Computed properties of Li2InBiBr6 (R-3)

Li2InBiBr6 was modelled from K2InBiBr6 (R3) by replacing K by Li.

GPAW relaxed the cell in PBEsol, with GPAW's PBE PAW data sets, plane waves to 550 eV, Gaussian smearing of 0.02 eV. That geometry also served for the hybrid HSE06 (VASP). A copy was also relaxed with the machine-learned potential MACE-MPA-0.

Computing times, on virtual CPUs of a shared Intel Xeon server
Method | k-points | One run
PBEsol (GPAW) | 4×4×4 | 2.2 min on 2 CPUs
r2SCAN (GPAW) | 4×4×4 | 4.3 min on 4 CPUs
TM (VASP) | 4×4×4 | not given
HSE06 (VASP) | 2×2×2 | not given
MACE-MPA-0 | n/a | under 1 s on 1 CPU
One run is the wall time to compute the 10-atom cell from scratch, at fixed geometry with those k-points, plus any analysis of its bands, orbitals and charges, which differs between methods.

An atom moved by 2.7 Å as the cell relaxed, so its bonds may not be those that it was built with. The cell's proportions changed by 29% as it relaxed. Spin-orbit coupling is left out of the properties listed below, though the crystal holds Bi. The formation energy's elemental references include the Br2 molecule.

Property | PBEsol | HSE06 | MACE-MPA-0
Band gap (eV) | 2.16 | 2.88 | n/a
Formation energy (eV/atom) | −1.173 | n/a | −1.208
Volume per atom (Å³) | 31.86 | n/a | 34.44
Bulk modulus (GPa) | 15 | n/a | 14

In PBEsol the valence edge is mainly Br p and In s; the conduction edge is mainly Bi p and Br p.

At 0 K, PBEsol finds no imaginary vibration at the zone centre.

The crystal is trigonal (R-3). Its primitive cell in JSON:
{"lattice_angstrom": [[3.4557, 1.9952, 7.7008], [-3.4557, 1.9952, 7.7008], [0.0, -3.9903, 7.7008]], "species": ["Li", "Li", "Br", "Br", "Br", "Br", "Br", "Br", "In", "Bi"], "fractional": [[0.9631, 0.9631, 0.9631], [0.6265, 0.6265, 0.6265], [0.8809, 0.2275, 0.5723], [0.2275, 0.5723, 0.8809], [0.5723, 0.8809, 0.2275], [0.362, 0.0172, 0.7087], [0.0172, 0.7087, 0.362], [0.7087, 0.362, 0.0172], [0.7948, 0.7948, 0.7948], [0.2948, 0.2948, 0.2948]]}